Relaxed structures: Ir4CuGa3

One point defect at a time was put into Ir4CuGa3: Cu vacancy; Ga-on-Cu antisite; Cu-on-Ga antisite (8-fold site). The perfect cell has 32 atoms. Its lattice was held, and the atoms relaxed.

Ir4CuGa3 (I4/mmm), relaxed in r2SCAN+D3(BJ)-ATM:
{"group": "I4/mmm", "cell": {"a": 4.24, "c": 11.974}, "sites": [["Cu", "2a", 0, 0, 0], ["Ga", "2b", 0, 0, 0.5], ["Ga", "4e", 0, 0, 0.2457], ["Ir", "8g", 0, 0.5, 0.1255]]}

A neutral Cu vacancy in Ir4CuGa3 (I4/mmm), 32-atom cell, relaxed in r2SCAN:
{"group": "I4/mmm", "cell": {"a": 6.009, "c": 24.001}, "sites": [["Cu", "2b", 0, 0, 0.5], ["Cu", "4d", 0, 0.5, 0.25], ["Ga", "4c", 0, 0.5, 0], ["Ga", "4e", 0, 0, 0.1209], ["Ga", "4e", 0, 0, 0.2498], ["Ga", "4e", 0, 0, 0.3799], ["Ga", "8g", 0, 0.5, 0.126], ["Ir", "16m", 0.248, 0.248, 0.0614], ["Ir", "16m", 0.2497, 0.2497, 0.3134]]}

A neutral Cu vacancy in Ir4CuGa3 (I4/mmm), 32-atom cell, relaxed in PBEsol:
{"group": "I4/mmm", "cell": {"a": 5.994, "c": 23.928}, "sites": [["Cu", "2b", 0, 0, 0.5], ["Cu", "4d", 0, 0.5, 0.25], ["Ga", "4c", 0, 0.5, 0], ["Ga", "4e", 0, 0, 0.1212], ["Ga", "4e", 0, 0, 0.2498], ["Ga", "4e", 0, 0, 0.38], ["Ga", "8g", 0, 0.5, 0.1258], ["Ir", "16m", 0.2477, 0.2477, 0.0612], ["Ir", "16m", 0.2496, 0.2496, 0.3133]]}

A neutral Ga-on-Cu antisite in Ir4CuGa3 (I4/mmm), 32-atom cell, relaxed in r2SCAN:
{"group": "I4/mmm", "cell": {"a": 6.009, "c": 24.001}, "sites": [["Cu", "2b", 0, 0, 0.5], ["Cu", "4d", 0, 0.5, 0.25], ["Ga", "2a", 0, 0, 0], ["Ga", "4c", 0, 0.5, 0], ["Ga", "4e", 0, 0, 0.1251], ["Ga", "4e", 0, 0, 0.2499], ["Ga", "4e", 0, 0, 0.3764], ["Ga", "8g", 0, 0.5, 0.1278], ["Ir", "16m", 0.2486, 0.2486, 0.0627], ["Ir", "16m", 0.2495, 0.2495, 0.313]]}

A neutral Ga-on-Cu antisite in Ir4CuGa3 (I4/mmm), 32-atom cell, relaxed in PBEsol:
{"group": "I4/mmm", "cell": {"a": 5.994, "c": 23.928}, "sites": [["Cu", "2b", 0, 0, 0.5], ["Cu", "4d", 0, 0.5, 0.25], ["Ga", "2a", 0, 0, 0], ["Ga", "4c", 0, 0.5, 0], ["Ga", "4e", 0, 0, 0.1251], ["Ga", "4e", 0, 0, 0.2499], ["Ga", "4e", 0, 0, 0.3762], ["Ga", "8g", 0, 0.5, 0.1277], ["Ir", "16m", 0.249, 0.249, 0.0626], ["Ir", "16m", 0.2495, 0.2495, 0.3128]]}

A neutral Cu-on-Ga antisite (8-fold site) in Ir4CuGa3 (I4/mmm), 32-atom cell, relaxed in r2SCAN:
{"group": "I4/mmm", "cell": {"a": 6.009, "c": 24.001}, "sites": [["Cu", "2a", 0, 0, 0], ["Cu", "4c", 0, 0.5, 0], ["Cu", "4e", 0, 0, 0.25], ["Ga", "2b", 0, 0, 0.5], ["Ga", "4d", 0, 0.5, 0.25], ["Ga", "4e", 0, 0, 0.1253], ["Ga", "4e", 0, 0, 0.3738], ["Ga", "8g", 0, 0.5, 0.1225], ["Ir", "16m", 0.2494, 0.2494, 0.4373], ["Ir", "16m", 0.2499, 0.2499, 0.1873]]}

A neutral Cu-on-Ga antisite (8-fold site) in Ir4CuGa3 (I4/mmm), 32-atom cell, relaxed in PBEsol:
{"group": "I4/mmm", "cell": {"a": 5.994, "c": 23.928}, "sites": [["Cu", "2a", 0, 0, 0], ["Cu", "4c", 0, 0.5, 0], ["Cu", "4e", 0, 0, 0.25], ["Ga", "2b", 0, 0, 0.5], ["Ga", "4d", 0, 0.5, 0.25], ["Ga", "4e", 0, 0, 0.1253], ["Ga", "4e", 0, 0, 0.3739], ["Ga", "8g", 0, 0.5, 0.1227], ["Ir", "16m", 0.2497, 0.2497, 0.4375], ["Ir", "16m", 0.2499, 0.2499, 0.1874]]}

A neutral Cu-on-Ga antisite (8-fold site) in Ir4CuGa3 (I4/mmm), 32-atom cell, relaxed in r2SCAN+D3(BJ)-ATM:
{"group": "I4/mmm", "cell": {"a": 5.997, "c": 23.948}, "sites": [["Cu", "2a", 0, 0, 0], ["Cu", "4c", 0, 0.5, 0], ["Cu", "4e", 0, 0, 0.25], ["Ga", "2b", 0, 0, 0.5], ["Ga", "4d", 0, 0.5, 0.25], ["Ga", "4e", 0, 0, 0.1253], ["Ga", "4e", 0, 0, 0.3738], ["Ga", "8g", 0, 0.5, 0.1226], ["Ir", "16m", 0.2495, 0.2495, 0.4373], ["Ir", "16m", 0.2499, 0.2499, 0.1873]]}
